Relaxed structures: InTe

Biaxial strain was applied to InTe in the (0001) plane. Positive strain is tensile. The atoms and the rest of the lattice relaxed, so that the only stress is the imposed one.

InTe (R3m), -1.2% biaxial strain in the (0001) plane, relaxed in PBE+D3(BJ) (GPAW):
{"group": "R3m", "cell": {"a": 4.257, "c": 26.183}, "sites": [["In", "3a", 0, 0, 0.8909], ["In", "3a", 0, 0, 0.9968], ["Te", "3a", 0, 0, 0.17], ["Te", "3a", 0, 0, 0.3847]]}

InTe (R3m), +1.2% biaxial strain in the (0001) plane, relaxed in PBE+D3(BJ) (GPAW):
{"group": "R3m", "cell": {"a": 4.36, "c": 25.698}, "sites": [["In", "3a", 0, 0, 0.002], ["In", "3a", 0, 0, 0.1103], ["Te", "3a", 0, 0, 0.6154], ["Te", "3a", 0, 0, 0.8299]]}

InTe (R3m), +2.4% biaxial strain in the (0001) plane, relaxed in PBE+D3(BJ) (GPAW):
{"group": "R3m", "cell": {"a": 4.412, "c": 25.447}, "sites": [["In", "3a", 0, 0, 0.8891], ["In", "3a", 0, 0, 0.9986], ["Te", "3a", 0, 0, 0.1701], ["Te", "3a", 0, 0, 0.3845]]}

InTe (R3m), +2.4% biaxial strain in the (0001) plane, other dimensions held, relaxed in PBE+D3(BJ) (GPAW):
{"group": "R3m", "cell": {"a": 4.412, "c": 25.944}, "sites": [["In", "3a", 0, 0, 0.8899], ["In", "3a", 0, 0, 0.9978], ["Te", "3a", 0, 0, 0.1716], ["Te", "3a", 0, 0, 0.383]]}
